Relaxed structures: CuZn

Films of CuZn with (10-10) faces were cut to different thicknesses. Each has the bulk's composition, and bare surfaces. Indices refer to the conventional cell of the ordered crystal (R-3m). On the cubic axes of the simpler crystal in which Cu and Zn aren't told apart, (10-10) is of the type {211}. The in-plane lattice was held at the bulk's, and all atoms relaxed.

The (10-10) surface of CuZn (R-3m), 3.8 Å film, relaxed in PBEsol (GPAW):
10
Lattice="2.6245 0 0 0 12.4955 0 0 0 16.0183" pbc="T T F"
Zn 1.312 4.001 6.814
Zn 0 8.031 6.852
Cu 0 1.878 7.007
Cu 1.312 10.145 6.985
Zn 1.312 0 8.009
Cu 1.312 6.248 8.009
Cu 1.312 2.351 9.033
Cu 0 10.617 9.011
Zn 0 4.465 9.167
Zn 1.312 8.494 9.205

The (10-10) surface of CuZn (R-3m), 4.5 Å film, relaxed in PBEsol (GPAW):
12
Lattice="2.6245 0 0 0 12.4955 0 0 0 16.7729" pbc="T T F"
Zn 1.312 3.716 6.31
Zn 0 7.965 6.994
Cu 0 1.916 7.325
Cu 1.312 5.896 7.397
Cu 1.312 9.987 7.417
Zn 1.312 12.421 7.927
Zn 0 4.24 8.846
Cu 1.312 2.249 9.448
Cu 0 6.674 9.356
Cu 0 10.765 9.375
Zn 1.312 8.696 9.779
Zn 0 0.449 10.463

The (10-10) surface of CuZn (R-3m), 5.3 Å film, relaxed in PBEsol (GPAW):
14
Lattice="2.6245 0 0 0 12.4955 0 0 0 17.5274" pbc="T T F"
Zn 1.312 3.95 6.508
Cu 1.312 10.157 6.727
Zn 0 8.12 7.138
Cu 0 1.993 7.409
Zn 1.312 12.418 7.781
Cu 1.312 6.17 7.92
Zn 0 4.165 8.764
Cu 0 10.413 8.764
Cu 1.312 2.16 9.607
Zn 1.312 8.408 9.747
Cu 0 6.338 10.119
Zn 0 0.21 10.389
Cu 1.312 10.669 10.801
Zn 1.312 4.381 11.02

The (10-10) surface of CuZn (R-3m), 6.0 Å film, relaxed in PBEsol (GPAW):
16
Lattice="2.6245 0 0 0 12.4955 0 0 0 18.282" pbc="T T F"
Zn 1.312 3.966 6.622
Zn 0 7.774 6.823
Cu 1.312 9.872 7.069
Cu 0 1.936 7.158
Zn 1.312 12.348 7.632
Cu 1.312 6.032 8.058
Zn 0 4.071 9.049
Cu 0 10.646 9.004
Zn 1.312 8.425 9.233
Cu 1.312 1.849 9.278
Cu 0 6.463 10.224
Zn 0 0.148 10.65
Cu 1.312 10.559 11.124
Cu 0 2.623 11.213
Zn 1.312 4.721 11.459
Zn 0 8.529 11.66
